Relaxed structures: Mn2Co4SiGe

In Mn2Co4SiGe, every Co atom was replaced by Fe, Ni or Ru. Each began in the structure of Mn2Co4SiGe, and the atoms and the lattice relaxed within its symmetry.

Mn2Co4SiGe (P4/mmm), spin-polarized, relaxed in PBEsol:
{"group": "P4/mmm", "cell": {"a": 3.96, "c": 5.621}, "sites": [["Co", "4i", 0, 0.5, 0.256], ["Ge", "1c", 0.5, 0.5, 0], ["Mn", "1a", 0, 0, 0], ["Mn", "1d", 0.5, 0.5, 0.5], ["Si", "1b", 0, 0, 0.5]]}

Mn2Co4SiGe (P4/mmm), spin-polarized, relaxed in HSE06:
{"group": "P4/mmm", "cell": {"a": 3.998, "c": 5.665}, "sites": [["Co", "4i", 0, 0.5, 0.2558], ["Ge", "1c", 0.5, 0.5, 0], ["Mn", "1a", 0, 0, 0], ["Mn", "1d", 0.5, 0.5, 0.5], ["Si", "1b", 0, 0, 0.5]]}

Mn2Fe4SiGe (P4/mmm), spin-polarized, relaxed in r2SCAN (doubtful):
{"group": "P4/mmm", "cell": {"a": 4.208, "c": 5.275}, "sites": [["Fe", "4i", 0, 0.5, 0.2666], ["Ge", "1c", 0.5, 0.5, 0], ["Mn", "1a", 0, 0, 0], ["Mn", "1d", 0.5, 0.5, 0.5], ["Si", "1b", 0, 0, 0.5]]}

Mn2Ni4SiGe (P4/mmm), spin-polarized, relaxed in r2SCAN (doubtful):
{"group": "P4/mmm", "cell": {"a": 3.784, "c": 6.546}, "sites": [["Ge", "1c", 0.5, 0.5, 0], ["Mn", "1a", 0, 0, 0], ["Mn", "1d", 0.5, 0.5, 0.5], ["Ni", "4i", 0, 0.5, 0.2586], ["Si", "1b", 0, 0, 0.5]]}

Mn2Ru4SiGe (P4/mmm), spin-polarized, relaxed in r2SCAN:
{"group": "P4/mmm", "cell": {"a": 4.184, "c": 5.937}, "sites": [["Ge", "1c", 0.5, 0.5, 0], ["Mn", "1a", 0, 0, 0], ["Mn", "1d", 0.5, 0.5, 0.5], ["Ru", "4i", 0, 0.5, 0.2572], ["Si", "1b", 0, 0, 0.5]]}

Mn2Ru4SiGe (P4/mmm), spin-polarized, relaxed in HSE06:
{"group": "P4/mmm", "cell": {"a": 4.186, "c": 5.951}, "sites": [["Ge", "1c", 0.5, 0.5, 0], ["Mn", "1a", 0, 0, 0], ["Mn", "1d", 0.5, 0.5, 0.5], ["Ru", "4i", 0, 0.5, 0.2584], ["Si", "1b", 0, 0, 0.5]]}

Mn2Ru4SiGe (P4/mmm), held on the lattice of Mn2Co4SiGe, spin-polarized, relaxed in PBEsol:
{"group": "P4/mmm", "cell": {"a": 3.96, "c": 5.621}, "sites": [["Ge", "1c", 0.5, 0.5, 0], ["Mn", "1a", 0, 0, 0], ["Mn", "1d", 0.5, 0.5, 0.5], ["Ru", "4i", 0, 0.5, 0.2551], ["Si", "1b", 0, 0, 0.5]]}

Mn2Ru4SiGe (P4/mmm), held on the lattice of Mn2Co4SiGe, spin-polarized, relaxed in r2SCAN:
{"group": "P4/mmm", "cell": {"a": 3.98, "c": 5.647}, "sites": [["Ge", "1c", 0.5, 0.5, 0], ["Mn", "1a", 0, 0, 0], ["Mn", "1d", 0.5, 0.5, 0.5], ["Ru", "4i", 0, 0.5, 0.2555], ["Si", "1b", 0, 0, 0.5]]}
